Relaxed structures: SrPtGa

In SrPtGa, one Ga atom in 8 was replaced by Cd or Hg. All runs used one cell of 24 atoms, in which the atoms and the lattice relaxed.

SrPtGa (P63/mmc), relaxed in PBEsol:
{"group": "P6_3/mmc", "cell": {"a": 4.323, "c": 8.643}, "sites": [["Ga", "2d", "1/3", "2/3", 0.75], ["Pt", "2c", "1/3", "2/3", 0.25], ["Sr", "2a", 0, 0, 0]]}

SrPtGa (P63/mmc), relaxed in r2SCAN+SOC:
{"group": "P6_3/mmc", "cell": {"a": 4.317, "c": 8.939}, "sites": [["Ga", "2c", "1/3", "2/3", 0.25], ["Pt", "2d", "1/3", "2/3", 0.75], ["Sr", "2a", 0, 0, 0]]}

SrPtGa (P63/mmc), relaxed in HISS:
{"group": "P6_3/mmc", "cell": {"a": 4.343, "c": 8.878}, "sites": [["Ga", "2c", "1/3", "2/3", 0.25], ["Pt", "2d", "1/3", "2/3", 0.75], ["Sr", "2a", 0, 0, 0]]}

SrPtGa (P63/mmc), relaxed in HSE06:
{"group": "P6_3/mmc", "cell": {"a": 4.354, "c": 8.866}, "sites": [["Ga", "2d", "1/3", "2/3", 0.75], ["Pt", "2c", "1/3", "2/3", 0.25], ["Sr", "2a", 0, 0, 0]]}

Cd substituting for Ga in SrPtGa (P63/mmc), 1 in 8, relaxed in r2SCAN:
{"group": "P-6m2", "cell": {"a": 8.755, "c": 8.775}, "sites": [["Cd", "1d", "1/3", "2/3", 0.5], ["Ga", "1a", 0, 0, 0], ["Ga", "3j", 0.0011, 0.5005, 0], ["Ga", "3k", 0.3276, 0.1638, 0.5], ["Pt", "1b", 0, 0, 0.5], ["Pt", "1c", "1/3", "2/3", 0], ["Pt", "3j", 0.3331, 0.1665, 0], ["Pt", "3k", 0.5112, 0.0223, 0.5], ["Sr", "2i", "2/3", "1/3", 0.2498], ["Sr", "6n", 0.1656, 0.3313, 0.2492]]}

Cd substituting for Ga in SrPtGa (P63/mmc), 1 in 8, relaxed in PBEsol:
{"group": "P-6m2", "cell": {"a": 8.723, "c": 8.576}, "sites": [["Cd", "1e", "2/3", "1/3", 0], ["Ga", "1d", "1/3", "2/3", 0.5], ["Ga", "3j", 0.1693, 0.3387, 0], ["Ga", "3k", 0.334, 0.167, 0.5], ["Pt", "1c", "1/3", "2/3", 0], ["Pt", "1f", "2/3", "1/3", 0.5], ["Pt", "3j", 0.3122, 0.1561, 0], ["Pt", "3k", 0.1668, 0.3336, 0.5], ["Sr", "2g", 0, 0, 0.2504], ["Sr", "6n", 0.0019, 0.5009, 0.251]]}

Cd substituting for Ga in SrPtGa (P63/mmc), 1 in 8, relaxed in r2SCAN+SOC:
{"group": "P-6m2", "cell": {"a": 8.741, "c": 8.774}, "sites": [["Cd", "1e", "2/3", "1/3", 0], ["Ga", "1d", "1/3", "2/3", 0.5], ["Ga", "3j", 0.1696, 0.3391, 0], ["Ga", "3k", 0.3343, 0.1672, 0.5], ["Pt", "1c", "1/3", "2/3", 0], ["Pt", "1f", "2/3", "1/3", 0.5], ["Pt", "3j", 0.3108, 0.1554, 0], ["Pt", "3k", 0.1669, 0.3337, 0.5], ["Sr", "2g", 0, 0, 0.2508], ["Sr", "6n", 0.0019, 0.501, 0.2509]]}

Cd substituting for Ga in SrPtGa (P63/mmc), 1 in 8, relaxed in HISS:
{"group": "P-6m2", "cell": {"a": 8.77, "c": 8.811}, "sites": [["Cd", "1e", "2/3", "1/3", 0], ["Ga", "1d", "1/3", "2/3", 0.5], ["Ga", "3j", 0.17, 0.34, 0], ["Ga", "3k", 0.3345, 0.1673, 0.5], ["Pt", "1c", "1/3", "2/3", 0], ["Pt", "1f", "2/3", "1/3", 0.5], ["Pt", "3j", 0.3088, 0.1544, 0], ["Pt", "3k", 0.1668, 0.3335, 0.5], ["Sr", "2g", 0, 0, 0.2506], ["Sr", "6n", 0.002, 0.501, 0.2509]]}

Cd substituting for Ga in SrPtGa (P63/mmc), 1 in 8, relaxed in HSE06:
{"group": "P-6m2", "cell": {"a": 8.791, "c": 8.801}, "sites": [["Cd", "1e", "2/3", "1/3", 0], ["Ga", "1d", "1/3", "2/3", 0.5], ["Ga", "3j", 0.1697, 0.3394, 0], ["Ga", "3k", 0.3345, 0.1672, 0.5], ["Pt", "1c", "1/3", "2/3", 0], ["Pt", "1f", "2/3", "1/3", 0.5], ["Pt", "3j", 0.3101, 0.155, 0], ["Pt", "3k", 0.1668, 0.3335, 0.5], ["Sr", "2g", 0, 0, 0.25], ["Sr", "6n", 0.0021, 0.5011, 0.2509]]}

Hg substituting for Ga in SrPtGa (P63/mmc), 1 in 8, relaxed in r2SCAN:
{"group": "P-6m2", "cell": {"a": 8.77, "c": 8.741}, "sites": [["Ga", "1c", "1/3", "2/3", 0], ["Ga", "3j", 0.3343, 0.1671, 0], ["Ga", "3k", 0.1696, 0.3392, 0.5], ["Hg", "1f", "2/3", "1/3", 0.5], ["Pt", "1d", "1/3", "2/3", 0.5], ["Pt", "1e", "2/3", "1/3", 0], ["Pt", "3j", 0.167, 0.3339, 0], ["Pt", "3k", 0.3078, 0.1539, 0.5], ["Sr", "2g", 0, 0, 0.2505], ["Sr", "6n", 0.0005, 0.5002, 0.2502]]}

Hg substituting for Ga in SrPtGa (P63/mmc), 1 in 8, relaxed in PBEsol:
{"group": "P-6m2", "cell": {"a": 8.735, "c": 8.548}, "sites": [["Ga", "1a", 0, 0, 0], ["Ga", "3j", 0.0005, 0.5002, 0], ["Ga", "3k", 0.3278, 0.1639, 0.5], ["Hg", "1d", "1/3", "2/3", 0.5], ["Pt", "1b", 0, 0, 0.5], ["Pt", "1c", "1/3", "2/3", 0], ["Pt", "3j", 0.3328, 0.1664, 0], ["Pt", "3k", 0.512, 0.0239, 0.5], ["Sr", "2i", "2/3", "1/3", 0.2504], ["Sr", "6n", 0.1665, 0.333, 0.2499]]}

Hg substituting for Ga in SrPtGa (P63/mmc), 1 in 8, relaxed in r2SCAN+SOC:
{"group": "P-6m2", "cell": {"a": 8.752, "c": 8.741}, "sites": [["Ga", "1d", "1/3", "2/3", 0.5], ["Ga", "3j", 0.1696, 0.3391, 0], ["Ga", "3k", 0.3341, 0.1671, 0.5], ["Hg", "1e", "2/3", "1/3", 0], ["Pt", "1c", "1/3", "2/3", 0], ["Pt", "1f", "2/3", "1/3", 0.5], ["Pt", "3j", 0.3086, 0.1543, 0], ["Pt", "3k", 0.167, 0.334, 0.5], ["Sr", "2g", 0, 0, 0.2501], ["Sr", "6n", 0.5, 0, 0.2496]]}

Hg substituting for Ga in SrPtGa (P63/mmc), 1 in 8, relaxed in HISS:
{"group": "P-6m2", "cell": {"a": 8.783, "c": 8.777}, "sites": [["Ga", "1c", "1/3", "2/3", 0], ["Ga", "3j", 0.3342, 0.1671, 0], ["Ga", "3k", 0.1699, 0.3398, 0.5], ["Hg", "1f", "2/3", "1/3", 0.5], ["Pt", "1d", "1/3", "2/3", 0.5], ["Pt", "1e", "2/3", "1/3", 0], ["Pt", "3j", 0.1669, 0.3339, 0], ["Pt", "3k", 0.3063, 0.1532, 0.5], ["Sr", "2g", 0, 0, 0.2509], ["Sr", "6n", 0.0004, 0.5002, 0.2503]]}

Hg substituting for Ga in SrPtGa (P63/mmc), 1 in 8, relaxed in HSE06:
{"group": "P-6m2", "cell": {"a": 8.804, "c": 8.77}, "sites": [["Ga", "1d", "1/3", "2/3", 0.5], ["Ga", "3j", 0.1697, 0.3394, 0], ["Ga", "3k", 0.3342, 0.1671, 0.5], ["Hg", "1e", "2/3", "1/3", 0], ["Pt", "1c", "1/3", "2/3", 0], ["Pt", "1f", "2/3", "1/3", 0.5], ["Pt", "3j", 0.3075, 0.1538, 0], ["Pt", "3k", 0.1669, 0.3338, 0.5], ["Sr", "2g", 0, 0, 0.2486], ["Sr", "6n", 0.0006, 0.5003, 0.2497]]}
